Relaxed structures: Ba3Sr3Mn2N6

Biaxial strain was applied to Ba3Sr3Mn2N6 in the (0001) plane. Positive strain is tensile. The atoms and the rest of the lattice relaxed, so that the only stress is the imposed one.

Ba3Sr3Mn2N6 (P-6), +1.5% biaxial strain in the (0001) plane, spin-polarized, relaxed in PBEsol (VASP):
{"group": "P-6", "cell": {"a": 8.031, "c": 5.264}, "sites": [["Ba", "3k", 0.0834, 0.3523, 0.5], ["Mn", "1c", "1/3", "2/3", 0], ["Mn", "1f", "2/3", "1/3", 0.5], ["N", "3j", 0.1294, 0.4479, 0], ["N", "3k", 0.445, 0.3173, 0.5], ["Sr", "3j", 0.3741, 0.2987, 0]]}

Ba3Sr3Mn2N6 (P-6), +3% biaxial strain in the (0001) plane, spin-polarized, relaxed in PBEsol (VASP):
{"group": "P-6", "cell": {"a": 8.15, "c": 5.211}, "sites": [["Ba", "3k", 0.0785, 0.3503, 0.5], ["Mn", "1c", "1/3", "2/3", 0], ["Mn", "1f", "2/3", "1/3", 0.5], ["N", "3j", 0.1333, 0.4508, 0], ["N", "3k", 0.4488, 0.3194, 0.5], ["Sr", "3j", 0.3778, 0.3071, 0]]}

Ba3Sr3Mn2N6 (P-6), +4.5% biaxial strain in the (0001) plane, spin-polarized, relaxed in PBEsol (VASP):
{"group": "P-6", "cell": {"a": 8.269, "c": 5.16}, "sites": [["Ba", "3k", 0.0734, 0.3483, 0.5], ["Mn", "1c", "1/3", "2/3", 0], ["Mn", "1f", "2/3", "1/3", 0.5], ["N", "3j", 0.1371, 0.4535, 0], ["N", "3k", 0.4525, 0.3213, 0.5], ["Sr", "3j", 0.3813, 0.3151, 0]]}

Ba3Sr3Mn2N6 (P-6), +4.5% biaxial strain in the (0001) plane, other dimensions held, spin-polarized, relaxed in PBEsol (VASP):
{"group": "P-6", "cell": {"a": 8.269, "c": 5.318}, "sites": [["Ba", "3k", 0.0747, 0.3525, 0.5], ["Mn", "1c", "1/3", "2/3", 0], ["Mn", "1f", "2/3", "1/3", 0.5], ["N", "3j", 0.137, 0.4528, 0], ["N", "3k", 0.4517, 0.3204, 0.5], ["Sr", "3j", 0.3807, 0.3146, 0]]}
